Relaxed structures: HfZrNb2O8

The amount of H in HfZrNb2O8 was varied, by putting it in place of one O atom (site 1 of 4) in cells of 24 and 12 atoms. In each cell the atoms and the lattice relaxed.

H substituting for O (site 1 of 4) in HfZrNb2O8 (P-4m2), 6.25% H, relaxed in PBE (VASP):
24
Lattice="3.6024 -3.5702 0 3.6024 3.5702 0 -3.6024 0 10.1809" pbc="T T T"
Zr 1.834 1.785 0.011
Zr 5.371 1.785 0.011
O 3.602 -1.785 1.072
H 3.602 1.785 1.05
O 1.801 0 1.545
O 5.404 0 1.545
Nb 0 0.034 2.524
Nb 3.602 -0.034 2.524
O 3.602 1.785 3.386
O 3.602 -1.785 3.568
O 1.801 0 4.064
O 5.404 0 4.064
Hf 1.823 -1.785 5.112
Hf 1.78 1.785 5.112
O 0 -1.785 6.07
O 0 1.785 6.166
O -1.801 0 6.643
O 1.801 0 6.643
Nb 0 0.004 7.663
Nb 3.602 -0.004 7.663
O 0 -1.785 8.639
O 0 1.785 8.725
O -1.801 0 9.097
O 1.801 0 9.097

H substituting for O (site 1 of 4) in HfZrNb2O8 (P-4m2), 12.5% H, relaxed in PBE (VASP):
12
Lattice="-3.654 0 0 0 -3.4723 0 0 0 10.2332" pbc="T T T"
Zr -1.827 -1.736 0.016
O -1.827 0 1.093
H 0 -1.736 1.478
Nb 0 0 2.553
O -1.827 0 3.633
O 0 -1.736 4.04
Hf -1.827 -1.736 5.041
O -1.827 0 6.191
O 0 -1.736 6.67
Nb 0 0 7.676
O -1.827 0 8.659
O 0 -1.736 9.232
